NbW2MoSe8 (Imm2)

The starting structure is that of MoSe2 (P6_3/mmc), with 1/2 of the Mo replaced by W and 1/4 of the Mo replaced by Nb in one ordered arrangement.

VASP relaxed the cell in PBE+D3(BJ), with PBE PAW potentials (Se, Nb_sv, Mo_sv, W_sv), a 450 eV cutoff, Gaussian smearing of 0.1 eV.

Computing times, on virtual CPUs of a shared server
Method | k-points | One run
PBE+D3(BJ) (VASP) | 9×9×9 | 3.3 min on 8 CPUs
One run is the wall time to compute the 12-atom cell from scratch, at fixed geometry with those k-points, plus any analysis of its bands, orbitals and charges, which differs between methods.

The density of states is a broadened average over interpolated bands, and can be 20% or more from the value at the Fermi level itself. The orbitals' densities at the program's own Fermi level add up to more than the PBE+D3(BJ) density of states. Two such values in three are over 10% too low, and some by half.

The crystal is orthorhombic, Imm2 (No. 44), with a = 3.317 Å, b = 25.246 Å, c = 5.746 Å. Its sites are Se 4d (0, 0.1838, 1/3), 4d (0, 0.0676, 0.663), 4d (0, 0.3162, 0.333), 4d (0, 0.4340, 0.670); Nb 2b (0, 1/2, 0.330); Mo 2a (0, 0, 0.337); W 4d (0, 1/4, 0.667).

Property | PBE+D3(BJ)
Formation energy (eV/atom) | −0.653
Density of states within 0.4 eV of E_F (states/eV per atom) | 0.28